Computed properties of Fe2AgCo (Cmmm)

This crystal was modelled from Fe2RhCo (Cmmm; itself made from CoFe by substitution) by replacing Rh by Ag.

We optimised the atoms and lattice with plane-wave PBEsol in GPAW, keeping the symmetry. We then ran LDA (VASP) on the result.

Computing times, on virtual CPUs of a shared server
Method | k-points | One run
PBEsol (GPAW) | 7×7×13 | 5 min on 8 CPUs
LDA (VASP) | 7×7×13 | not given
One run is the wall time to compute the 8-atom cell from scratch, at fixed geometry with those k-points, plus any analysis of its bands, orbitals and charges, which differs between methods.

The density of states is a broadened average over interpolated bands, and can be 20% or more from the value at the Fermi level itself. The spins were started parallel, and another order may lie lower.

The crystal is orthorhombic, Cmmm (No. 65), with a = 5.686 Å, b = 12.981 Å, c = 2.741 Å. Its sites are Fe 4e (1/4, 1/4, 0), 4g (0.195, 0, 0); Co 4j (0, 0.1373, 1/2); Ag 4j (0, 0.3869, 1/2).

Method | Formation energy (eV/atom) | Spin moment per atom (μB) | Volume per atom (Å³) | Density of states at E_F (states/eV per atom)
PBEsol | 0.254 | 1.75 | 12.64 | 0.58
LDA | n/a | 1.69 | n/a | 0.70

It has no band gap in PBEsol, and the states at the Fermi level are mainly Fe d and Co d. The machine-learned potential SevenNet-0 has no result, as it relaxes the parent to another structure.

In PBEsol it is unstable against its elements.